Relaxed structures: IrO2

One point defect at a time was put into IrO2: O vacancy; Ir vacancy; H interstitial. The perfect cell has 24 atoms. Its lattice was held, and the atoms relaxed.

A neutral O vacancy in IrO2 (P42/mnm), 24-atom cell, relaxed in PBEsol (VASP):
{"group": "Imm2", "cell": {"a": 6.341, "b": 12.66, "c": 6.341}, "sites": [["Ir", "2a", 0, 0, 0.9685], ["Ir", "2b", 0, 0.5, 0.0031], ["Ir", "4d", 0, 0.1185, 0.507], ["Ir", "4d", 0, 0.2499, 0.0021], ["Ir", "4d", 0, 0.374, 0.5012], ["O", "2a", 0, 0, 0.3114], ["O", "2b", 0, 0.5, 0.311], ["O", "2b", 0, 0.5, 0.6919], ["O", "4d", 0, 0.2483, 0.6933], ["O", "4d", 0, 0.2491, 0.3118], ["O", "8e", 0.191, 0.1247, 0.9916], ["O", "8e", 0.192, 0.3765, 0.0064]]}

A neutral Ir vacancy in IrO2 (P42/mnm), 24-atom cell, relaxed in PBEsol (VASP):
{"group": "Immm", "cell": {"a": 6.341, "b": 6.341, "c": 12.66}, "sites": [["Ir", "2a", 0, 0, 0], ["Ir", "4i", 0, 0, 0.2537], ["Ir", "4j", 0, 0.5, 0.1272], ["Ir", "4j", 0, 0.5, 0.3804], ["O", "4g", 0, 0.3104, 0], ["O", "4h", 0, 0.3118, 0.5], ["O", "8l", 0, 0.3101, 0.2526], ["O", "8m", 0.1913, 0, 0.1257], ["O", "8m", 0.2034, 0, 0.3664]]}

A neutral H interstitial in IrO2 (P42/mnm), 24-atom cell, relaxed in PBEsol (VASP):
25
Lattice="4.4841 4.4841 0 4.4841 -4.4841 0 0 4.4841 -6.3298" pbc="T T T"
O 5.812 1.35 -6.328
O 3.121 7.471 -6.325
Ir 4.478 8.883 -6.329
O 3.601 0.725 -4.747
Ir 2.247 2.12 -4.747
Ir 6.662 2.224 -4.747
O 0.936 3.602 -4.747
O 5.347 3.625 -4.747
H 2.599 4.405 -4.747
O 3.374 5.065 -4.747
Ir 4.478 -0.085 -3.166
O 1.34 1.327 -3.161
O 5.812 1.35 -3.167
O 3.135 2.956 -3.154
O 7.605 2.987 -3.17
Ir 4.479 4.383 -3.136
O 5.391 -0.898 -1.598
O 3.586 0.732 -1.587
O 8.07 0.732 -1.578
Ir 2.236 2.149 -1.579
Ir 6.72 2.149 -1.586
O 5.391 3.586 -1.567
O 3.135 -1.528 -0.011
Ir 4.479 -0.101 -0.029
O 5.824 1.327 -0.004
